Relaxed structures: TaNO

In TaNO, one Ta atom in 8 was replaced by Cu, Pt or Au. All runs used one cell of 24 atoms, in which the atoms and the lattice relaxed.

TaNO (P21/c), relaxed in N12 (VASP):
{"group": "P2_1/c", "cell": {"a": 4.928, "b": 4.994, "c": 5.152, "beta": 99.54}, "sites": [["N", "4e", 0.0561, 0.2439, 0.0218], ["O", "4e", 0.4372, 0.6739, 0.1533], ["Ta", "4e", 0.2063, 0.5455, 0.7829]]}

Cu substituting for Ta in TaNO (P21/c), 1 in 8, spin-polarized, relaxed in r2SCAN (our DFT code):
24
Lattice="4.1686 0.0199 5.1737 -4.9997 4.9902 -0.0156 -4.9825 -4.9731 -0.068" pbc="T T T"
N -4.732 -1.17 0.04
N -4.811 3.854 0.075
O -3.006 -3.371 0.702
O -2.965 1.664 0.793
Ta -6.184 -2.248 1.043
Ta -6.264 2.744 1.04
Ta -4.195 0.258 1.41
Cu 0.902 0.077 1.713
O -7.418 -0.893 1.752
O -2.499 -0.851 1.761
N -0.596 1.205 2.402
N -5.663 1.328 2.424
N -5.137 -1.291 2.624
N -0.153 -1.291 2.613
O -3.327 0.893 3.3
O 1.685 0.914 3.475
Ta -6.635 -0.202 3.6
Ta -1.599 -0.171 3.637
Ta 0.454 2.294 4.038
Ta 0.453 -2.745 4.073
O -2.865 -1.57 4.337
O -2.921 3.393 4.357
N -1.199 -3.676 4.888
N -1.087 1.299 4.984

Cu substituting for Ta in TaNO (P21/c), 1 in 8, spin-polarized, relaxed in PBEsol (our DFT code) (doubtful):
24
Lattice="4.1361 -0.0166 5.1145 -5.0015 4.9889 -0.0177 -4.9727 -4.96 -0.0087" pbc="T T T"
N -4.717 -1.162 0.071
N -4.798 3.863 0.117
O -2.981 -3.341 0.741
O -2.955 1.65 0.774
Ta -6.163 -2.258 1.079
Ta -6.277 2.74 1.056
Ta -4.203 0.273 1.431
Cu 0.892 0.032 1.687
O -7.403 -0.903 1.775
O -2.51 -0.839 1.77
N -0.628 1.192 2.394
N -5.69 1.311 2.434
N -0.174 -1.315 2.616
N -5.125 -1.29 2.654
O -3.347 0.883 3.292
O 1.64 0.869 3.378
Ta -6.638 -0.216 3.625
Ta -1.626 -0.195 3.62
Ta 0.422 2.262 3.993
Ta 0.407 -2.762 4.07
O -2.889 -1.595 4.322
O -2.942 3.374 4.317
N -1.227 -3.705 4.887
N -1.125 1.28 4.956

Cu substituting for Ta in TaNO (P21/c), 1 in 8, spin-polarized, relaxed in N12 (VASP):
24
Lattice="4.1414 0.0268 5.1502 -4.9607 4.9504 -0.0138 -4.9508 -4.9405 -0.0737" pbc="T T T"
N -4.698 -1.162 0.041
N -4.786 3.792 0.065
O -2.979 -3.327 0.689
O -2.943 1.652 0.793
Ta -6.133 -2.237 1.036
Ta -6.231 2.718 1.038
Ta -4.168 0.255 1.396
O -7.347 -0.891 1.737
Cu 0.893 0.086 1.696
O -2.484 -0.838 1.75
N -0.604 1.205 2.406
N -5.623 1.316 2.402
N -5.091 -1.287 2.611
N -0.172 -1.283 2.601
O -3.31 0.883 3.287
O 1.688 0.922 3.473
Ta -6.581 -0.201 3.58
Ta -1.588 -0.168 3.625
Ta 0.445 -2.722 4.04
Ta 0.459 2.277 4.019
O -2.841 -1.557 4.317
O -2.898 3.375 4.328
N -1.17 -3.66 4.865
N -1.077 1.292 4.958

Cu substituting for Ta in TaNO (P21/c), 1 in 8, spin-polarized, relaxed in r2SCAN+rVV10 (our DFT code):
24
Lattice="4.1594 0.0184 5.1633 -4.9855 4.9866 -0.0195 -4.9637 -4.9648 -0.0726" pbc="T T T"
N -4.707 -1.166 0.031
N -4.787 3.852 0.07
O -3.001 -3.367 0.706
O -2.959 1.671 0.794
Ta -6.161 -2.241 1.035
Ta -6.243 2.742 1.033
Ta -4.181 0.259 1.403
O -7.391 -0.881 1.736
O -2.485 -0.844 1.748
Cu 0.902 0.08 1.707
N -0.593 1.206 2.392
N -5.65 1.33 2.417
N -5.113 -1.285 2.61
N -0.141 -1.29 2.6
O -3.316 0.89 3.292
O 1.676 0.904 3.476
Ta -6.61 -0.198 3.587
Ta -1.588 -0.169 3.622
Ta 0.452 2.294 4.028
Ta 0.451 -2.741 4.061
O -2.847 -1.571 4.316
O -2.905 3.383 4.34
N -1.196 -3.673 4.88
N -1.087 1.297 4.972

Pt substituting for Ta in TaNO (P21/c), 1 in 8, spin-polarized, relaxed in r2SCAN (our DFT code):
24
Lattice="4.1595 -0.0148 5.1371 -5.0438 5.0473 -0.0048 -4.9885 -4.9931 -0.0195" pbc="T T T"
N -4.751 -1.169 0.087
N -4.843 3.925 0.134
O -2.984 -3.361 0.72
O -2.979 1.661 0.776
Ta -6.187 -2.27 1.087
Ta -6.315 2.781 1.084
Ta -4.222 0.268 1.43
Pt 0.895 0.075 1.697
O -7.417 -0.912 1.767
O -2.509 -0.854 1.784
N -0.662 1.224 2.407
N -5.716 1.316 2.427
N -5.165 -1.277 2.674
N -0.178 -1.311 2.664
O -3.376 0.904 3.316
O 1.65 0.908 3.396
Ta -6.653 -0.206 3.64
Ta -1.651 -0.189 3.667
Ta 0.424 -2.774 4.025
Ta 0.378 2.318 4.034
O -2.91 -1.6 4.348
O -2.956 3.418 4.333
N -1.21 -3.7 4.873
N -1.135 1.296 4.985

Pt substituting for Ta in TaNO (P21/c), 1 in 8, spin-polarized, relaxed in PBEsol (our DFT code):
24
Lattice="4.1313 -0.0146 5.109 -5.0164 5.0292 0.001 -4.9717 -4.9855 -0.0058" pbc="T T T"
N -4.719 -1.176 0.086
N -4.797 3.891 0.134
O -2.967 -3.351 0.729
O -2.963 1.654 0.781
Ta -6.159 -2.274 1.089
Ta -6.284 2.768 1.087
Ta -4.216 0.266 1.436
Pt 0.881 0.091 1.663
O -7.393 -0.897 1.761
O -2.505 -0.848 1.779
N -0.671 1.218 2.417
N -5.71 1.312 2.439
N -0.171 -1.3 2.638
N -5.144 -1.28 2.662
O -3.373 0.889 3.313
O 1.634 0.901 3.374
Ta -6.626 -0.205 3.642
Ta -1.651 -0.199 3.654
Ta 0.394 -2.765 4.015
Ta 0.359 2.308 4.024
O -2.907 -1.614 4.333
O -2.943 3.401 4.314
N -1.196 -3.72 4.902
N -1.154 1.281 4.979

Pt substituting for Ta in TaNO (P21/c), 1 in 8, spin-polarized, relaxed in N12 (VASP):
24
Lattice="4.127 -0.0124 5.1079 -5.0019 5.0039 -0.0045 -4.9487 -4.9518 -0.0223" pbc="T T T"
N -4.715 -1.159 0.089
N -4.804 3.887 0.14
O -2.959 -3.33 0.707
O -2.955 1.642 0.77
Ta -6.132 -2.257 1.08
Ta -6.265 2.762 1.082
Ta -4.194 0.266 1.416
Pt 0.887 0.077 1.678
O -7.352 -0.906 1.752
O -2.493 -0.847 1.776
N -0.654 1.212 2.396
N -5.67 1.308 2.405
N -0.18 -1.293 2.65
N -5.124 -1.268 2.661
O -3.351 0.895 3.295
O 1.64 0.905 3.372
Ta -6.594 -0.201 3.623
Ta -1.635 -0.186 3.651
Ta 0.418 -2.752 3.994
Ta 0.376 2.297 4.009
O -2.884 -1.588 4.323
O -2.928 3.395 4.308
N -1.186 -3.674 4.846
N -1.128 1.289 4.952

Pt substituting for Ta in TaNO (P21/c), 1 in 8, spin-polarized, relaxed in r2SCAN+rVV10 (our DFT code):
24
Lattice="4.1489 -0.0149 5.1254 -5.0279 5.0393 -0.0073 -4.9745 -4.9869 -0.0203" pbc="T T T"
N -4.73 -1.17 0.081
N -4.819 3.917 0.128
O -2.977 -3.354 0.724
O -2.972 1.664 0.779
Ta -6.168 -2.268 1.083
Ta -6.295 2.773 1.078
Ta -4.21 0.266 1.425
Pt 0.894 0.079 1.69
O -7.393 -0.904 1.753
O -2.499 -0.848 1.772
N -0.664 1.223 2.404
N -5.706 1.313 2.423
N -5.144 -1.276 2.661
N -0.172 -1.312 2.652
O -3.367 0.897 3.311
O 1.644 0.903 3.393
Ta -6.632 -0.206 3.628
Ta -1.644 -0.19 3.656
Ta 0.419 -2.769 4.016
Ta 0.376 2.317 4.026
O -2.898 -1.603 4.332
O -2.942 3.408 4.314
N -1.208 -3.701 4.87
N -1.136 1.291 4.976

Pt substituting for Ta in TaNO (P21/c), 1 in 8, spin-polarized, relaxed in HSE06 (our DFT code):
24
Lattice="4.1533 -0.0171 5.1171 -5.0416 5.0406 -0.0026 -4.9796 -4.9798 -0.0183" pbc="T T T"
N -4.751 -1.161 0.085
N -4.846 3.942 0.142
O -2.99 -3.358 0.721
O -2.981 1.665 0.775
Ta -6.182 -2.256 1.085
Ta -6.307 2.783 1.079
Ta -4.219 0.272 1.428
Pt 0.901 0.07 1.706
O -7.411 -0.909 1.767
O -2.506 -0.852 1.779
N -0.647 1.219 2.389
N -5.707 1.318 2.424
N -5.164 -1.271 2.666
N -0.176 -1.309 2.653
O -3.372 0.904 3.302
O 1.642 0.897 3.386
Ta -6.649 -0.206 3.624
Ta -1.647 -0.187 3.646
Ta 0.428 -2.77 4.011
Ta 0.377 2.312 4.019
O -2.904 -1.597 4.332
O -2.954 3.406 4.322
N -1.218 -3.685 4.845
N -1.132 1.296 4.968

Au substituting for Ta in TaNO (P21/c), 1 in 8, relaxed in r2SCAN (our DFT code):
24
Lattice="4.2 -0.0672 5.2004 -5.08 5.0626 -0.0669 -4.9731 -4.957 -0.0201" pbc="T T T"
N -4.76 -1.116 0.059
N -4.883 3.924 0.107
O -2.967 -3.383 0.721
O -2.968 1.658 0.726
Ta -6.145 -2.272 1.03
Ta -6.348 2.773 1.034
Ta -4.197 0.29 1.403
Au 0.929 0.012 1.73
O -7.381 -0.912 1.781
O -2.511 -0.874 1.81
N -0.627 1.192 2.405
N -5.68 1.307 2.351
N -5.163 -1.278 2.688
N -0.198 -1.344 2.698
O -3.363 0.919 3.299
O 1.681 0.889 3.418
Ta -6.642 -0.153 3.659
Ta -1.667 -0.184 3.693
Ta 0.399 2.305 4.041
Ta 0.421 -2.802 4.09
O -2.924 -1.546 4.401
O -2.959 3.425 4.369
N -1.173 -3.659 4.87
N -1.112 1.289 4.978

Au substituting for Ta in TaNO (P21/c), 1 in 8, relaxed in PBEsol (our DFT code):
24
Lattice="4.1762 -0.0636 5.1734 -5.0587 5.051 -0.0571 -4.9565 -4.9499 -0.014" pbc="T T T"
N -4.728 -1.119 0.052
N -4.852 3.917 0.112
O -2.966 -3.373 0.728
O -2.964 1.666 0.737
Ta -6.117 -2.268 1.032
Ta -6.323 2.77 1.039
Ta -4.195 0.292 1.406
Au 0.928 0.019 1.723
O -7.346 -0.898 1.773
O -2.505 -0.86 1.796
N -0.629 1.189 2.402
N -5.68 1.31 2.365
N -5.135 -1.273 2.673
N -0.191 -1.344 2.675
O -3.361 0.908 3.295
O 1.669 0.884 3.416
Ta -6.617 -0.16 3.654
Ta -1.66 -0.188 3.676
Ta 0.383 2.299 4.034
Ta 0.405 -2.796 4.071
O -2.95 3.405 4.347
O -2.917 -1.553 4.382
N -1.189 -3.661 4.865
N -1.129 1.282 4.974

Au substituting for Ta in TaNO (P21/c), 1 in 8, relaxed in N12 (VASP):
24
Lattice="4.17 -0.0628 5.173 -5.0403 5.0218 -0.0655 -4.9355 -4.9184 -0.0253" pbc="T T T"
N -4.724 -1.105 0.059
N -4.853 3.887 0.111
O -2.949 -3.35 0.709
O -2.944 1.649 0.724
Ta -6.089 -2.252 1.025
Ta -6.304 2.751 1.033
Ta -4.164 0.292 1.386
Au 0.922 0.008 1.718
O -7.311 -0.906 1.767
O -2.494 -0.862 1.796
N -5.635 1.298 2.33
N -0.62 1.186 2.393
N -5.117 -1.268 2.675
N -0.208 -1.332 2.686
O -3.343 0.907 3.282
O 1.673 0.885 3.405
Ta -6.584 -0.155 3.639
Ta -1.65 -0.176 3.677
Ta 0.401 2.287 4.017
Ta 0.417 -2.779 4.057
O -2.933 3.399 4.341
O -2.895 -1.533 4.374
N -1.163 -3.629 4.835
N -1.101 1.285 4.947

Au substituting for Ta in TaNO (P21/c), 1 in 8, relaxed in r2SCAN+rVV10 (our DFT code):
24
Lattice="4.1897 -0.0665 5.1889 -5.0651 5.0546 -0.0681 -4.9591 -4.9498 -0.0221" pbc="T T T"
N -4.74 -1.115 0.052
N -4.862 3.918 0.103
O -2.962 -3.377 0.723
O -2.961 1.66 0.728
Ta -6.126 -2.27 1.025
Ta -6.329 2.767 1.03
Ta -4.187 0.288 1.398
Au 0.928 0.014 1.726
O -7.357 -0.906 1.768
O -2.502 -0.868 1.8
N -5.67 1.305 2.348
N -0.627 1.19 2.4
N -5.141 -1.275 2.675
N -0.191 -1.345 2.687
O -3.354 0.915 3.293
O 1.676 0.886 3.416
Ta -6.621 -0.153 3.648
Ta -1.659 -0.184 3.682
Ta 0.397 2.303 4.033
Ta 0.42 -2.796 4.079
O -2.913 -1.545 4.387
O -2.948 3.416 4.353
N -1.173 -3.657 4.863
N -1.112 1.286 4.969

Au substituting for Ta in TaNO (P21/c), 1 in 8, relaxed in HSE06 (our DFT code):
24
Lattice="4.1905 -0.0718 5.1763 -5.0744 5.0528 -0.0663 -4.9628 -4.9425 -0.0147" pbc="T T T"
N -4.757 -1.108 0.059
N -4.876 3.93 0.117
O -2.966 -3.381 0.725
O -2.965 1.654 0.722
Ta -6.138 -2.261 1.026
Ta -6.338 2.771 1.027
Ta -4.192 0.292 1.404
Au 0.927 0.011 1.728
O -7.38 -0.905 1.778
O -2.508 -0.875 1.81
N -5.666 1.308 2.346
N -0.613 1.177 2.387
N -5.165 -1.277 2.68
N -0.192 -1.333 2.681
O -3.359 0.915 3.286
O 1.669 0.876 3.397
Ta -6.634 -0.15 3.645
Ta -1.667 -0.186 3.674
Ta 0.395 2.295 4.024
Ta 0.418 -2.797 4.078
O -2.919 -1.548 4.387
O -2.954 3.413 4.356
N -1.171 -3.646 4.85
N -1.109 1.285 4.957
